Crystal record: YZrPt4 (F-43m)

YZrPt4 was built from ScZrIr4 (F-43m; itself made from ScIr2 by substitution) by replacing Ir by Pt, then replacing Sc by Y.

VASP relaxed the cell in PBEsol, with PBE PAW potentials (Y_sv, Zr_sv, Pt), a 450 eV cutoff, Gaussian smearing of 0.1 eV. A copy was also relaxed with the machine-learned potential PET-OMat-S.

Computing times, on virtual CPUs of a shared server
Method | k-points | One run
PBEsol (VASP) | 9×9×9 | 94 s on 1 CPU
PET-OMat-S | n/a | under 1 s on 1 CPU
One run is the wall time to compute the 6-atom cell from scratch, at fixed geometry with those k-points, plus any analysis of its bands, orbitals and charges, which differs between methods.

A machine-learned potential finds that this structure, once disturbed, distorts and gains at least 23 meV per atom. The density of states is a broadened average over interpolated bands, and can be 20% or more from the value at the Fermi level itself.

The crystal is cubic (F-43m). Its primitive cell in fractional coordinates:
a, b, c = 5.311, 5.311, 5.311 Å; α, β, γ = 60°, 60°, 60°
Y 0.75 0.75 0.75
Zr 0 0 0
Pt 0.8753 0.3749 0.3749
Pt 0.3749 0.3749 0.3749
Pt 0.3749 0.3749 0.8753
Pt 0.3749 0.8753 0.3749

At 0 K, PET-OMat-S finds it unstable, with imaginary vibration at the zone centre (down to 46i cm⁻¹).

Property | PBEsol | PET-OMat-S
Formation energy (eV/atom) | −0.939 | −0.937
Volume per atom (Å³) | 17.66 | 18.30
Bulk modulus (GPa) | n/a | 178
Density of states at E_F (states/eV per atom) | 0.61 | n/a

It has no band gap in PBEsol.